Orthorhombic K7CuO4 from first principles

This crystal was built from Li2O (Pnnm) by replacing Li by K, then replacing 12.5% of the K by Na in an ordered pattern, then replacing Na by Cu.

We optimised the atoms and lattice with plane-wave r2SCAN in VASP, keeping the symmetry. For comparison we relaxed it with PBEsol (VASP) and the machine-learned potential MACE-MPA-0.

Computing times, on virtual CPUs of a shared AMD EPYC server
Method | k-points | One run
r2SCAN (VASP) | 5×5×5 | 4.1 min on 12 CPUs
PBEsol (VASP) | 5×5×5 | 4.1 min on 2 CPUs
MACE-MPA-0 | n/a | under 1 s on 1 CPU
One run is the wall time to compute the 12-atom cell from scratch, at fixed geometry with those k-points, plus any analysis of its bands, orbitals and charges, which differs between methods.

A machine-learned potential finds that this structure, once disturbed, distorts and gains at least 114 meV per atom. The density of states is a broadened average over interpolated bands, and can be 20% or more from the value at the Fermi level itself.

{"space_group": "Imm2 (No. 44)", "abc_angstrom": [7.893, 8.752, 7.913], "angles": [90, 90, 90], "sites": [["Cu", "2a", 0, 0, 0.7], ["K", "2b", 0, 0.5, 0.2048], ["K", "2a", 0, 0, 0.3062], ["K", "2b", 0.5, 0, 0.3295], ["K", "8e", 0.2444, 0.3073, 0.4759], ["O", "2a", 0, 0, 0.9483], ["O", "2b", 0.5, 0, 0.0204], ["O", "4c", 0.2147, 0, 0.5437]]}

At 0 K, MACE-MPA-0 finds no imaginary vibration at the zone centre.

Property | Method and value
Formation energy (eV/atom) | r2SCAN gives −0.997, PBEsol gives −0.916, MACE-MPA-0 gives −0.993
Volume per atom (Å³) | r2SCAN gives 22.78, PBEsol gives 22.71, MACE-MPA-0 gives 24.57
Bulk modulus (GPa) | MACE-MPA-0 gives 18
Density of states within 0.4 eV of E_F (states/eV per atom) | r2SCAN gives 0.39, PBEsol gives 0.39

It has no band gap in r2SCAN, and the states at the Fermi level are mainly Cu d and O p.